Crystal record: FeMn2TiO6 (R3)

FeMn2TiO6 was modelled from CoMn2TiO6 (R3) by replacing Co by Fe.

Method
We optimised the atoms and lattice with plane-wave PBEsol in our DFT code, keeping the symmetry. For comparison we relaxed it with the machine-learned potential PET-OMat-S and r2SCAN (our DFT code).

Computing times, on virtual CPUs of a shared AMD EPYC server
Method | k-points | One run
PBEsol (our DFT code) | 8×8×8 | 2.1 min on 1 CPU
r2SCAN (our DFT code) | 8×8×8 | 1.9 min on 1 CPU
OFR2 (VASP) | 8×8×8 | not given
HSE06 (VASP) | 5×5×5 | not given
PET-OMat-S | n/a | under 1 s on 1 CPU
One run is the wall time to compute the 10-atom cell from scratch, at fixed geometry with those k-points, plus any analysis of its bands, orbitals and charges, which differs between methods.

The formation energy's elemental references include antiferromagnetic fcc Mn. Bulk FeMn2TiO6 was computed with one antiparallel order, which can lower its symmetry. At its relaxed geometry under PBEsol, the parallel order ends about 140 meV per magnetic atom higher, and no other order was tried.

Properties
Formation energy (eV/atom): PBEsol gives −1.961, r2SCAN gives −2.308
Spin moment per atom (μB): PBEsol gives 0.60, r2SCAN gives 0.60
Volume per atom (Å³): PBEsol gives 9.86, PET-OMat-S gives 10.82, r2SCAN gives 10.26
Bulk modulus (GPa): PBEsol gives 176, PET-OMat-S gives 154

It has no band gap in PBEsol, and the states at the Fermi level are mainly Fe d and Mn d. The hybrid HSE06 in our DFT code has no result, as its electronic state failed the program's own checks. PBEsol+DMFT in the program w2dynamics has no result, as it moved more charge than its fixed density allows.

Stability
At 0 K, PBEsol finds no imaginary vibration at the zone centre, though r2SCAN finds it unstable, with imaginary vibration at the zone centre (down to 1024i cm⁻¹).

Structure
The crystal is trigonal, R3 (No. 146, hexagonal axes), with a = 4.962 Å, c = 13.868 Å. Its sites are O 9b (0.0129, 0.3088, 0.1153), 9b (0.3176, 0.3445, 0.2740); Ti 3a (0, 0, 0.5106); Mn 3a (0, 0, 0.2082), 3a (0, 0, 0.7155); Fe 3a (0, 0, 0.0035).